Relaxed structures: UAs

In UAs, one As atom in 16 was replaced by Si, Sn or Pb. All runs used one cell of 32 atoms, in which the atoms and the lattice relaxed.

Si substituting for As in UAs (Pm-3m), 1 in 16, spin-polarized, relaxed in PBEsol:
{"group": "Fm-3m", "cell": {"a": 13.783}, "sites": [["As", "4b", 0, 0, 0.5], ["As", "8c", 0.25, 0.25, 0.25], ["As", "24d", 0, 0.25, 0.25], ["As", "24e", 0, 0, 0.2504], ["Si", "4a", 0, 0, 0], ["U", "32f", 0.124, 0.124, 0.124], ["U", "32f", 0.1254, 0.1254, 0.3746]]}

Si substituting for As in UAs (Pm-3m), 1 in 16, spin-polarized, relaxed in LDA:
{"group": "Fm-3m", "cell": {"a": 13.628}, "sites": [["As", "4b", 0, 0, 0.5], ["As", "8c", 0.25, 0.25, 0.25], ["As", "24d", 0, 0.25, 0.25], ["As", "24e", 0, 0, 0.2508], ["Si", "4a", 0, 0, 0], ["U", "32f", 0.1237, 0.1237, 0.1237], ["U", "32f", 0.1257, 0.1257, 0.3743]]}

Sn substituting for As in UAs (Pm-3m), 1 in 16, spin-polarized, relaxed in PBEsol:
{"group": "Fm-3m", "cell": {"a": 13.852}, "sites": [["As", "4b", 0, 0, 0.5], ["As", "8c", 0.25, 0.25, 0.25], ["As", "24d", 0, 0.25, 0.25], ["As", "24e", 0, 0, 0.2481], ["Sn", "4a", 0, 0, 0], ["U", "32f", 0.1231, 0.1231, 0.3769], ["U", "32f", 0.1289, 0.1289, 0.1289]]}

Sn substituting for As in UAs (Pm-3m), 1 in 16, spin-polarized, relaxed in LDA:
{"group": "Fm-3m", "cell": {"a": 13.698}, "sites": [["As", "4b", 0, 0, 0.5], ["As", "8c", 0.25, 0.25, 0.25], ["As", "24d", 0, 0.25, 0.25], ["As", "24e", 0, 0, 0.2473], ["Sn", "4a", 0, 0, 0], ["U", "32f", 0.1226, 0.1226, 0.3774], ["U", "32f", 0.1295, 0.1295, 0.1295]]}

Pb substituting for As in UAs (Pm-3m), 1 in 16, spin-polarized, relaxed in PBEsol:
{"group": "Fm-3m", "cell": {"a": 13.871}, "sites": [["As", "4b", 0, 0, 0.5], ["As", "8c", 0.25, 0.25, 0.25], ["As", "24d", 0, 0.25, 0.25], ["As", "24e", 0, 0, 0.2477], ["Pb", "4a", 0, 0, 0], ["U", "32f", 0.1227, 0.1227, 0.3773], ["U", "32f", 0.1299, 0.1299, 0.1299]]}

Pb substituting for As in UAs (Pm-3m), 1 in 16, spin-polarized, relaxed in LDA:
{"group": "Fm-3m", "cell": {"a": 13.717}, "sites": [["As", "4b", 0, 0, 0.5], ["As", "8c", 0.25, 0.25, 0.25], ["As", "24d", 0, 0.25, 0.25], ["As", "24e", 0, 0, 0.2469], ["Pb", "4a", 0, 0, 0], ["U", "32f", 0.1221, 0.1221, 0.3779], ["U", "32f", 0.1307, 0.1307, 0.1307]]}
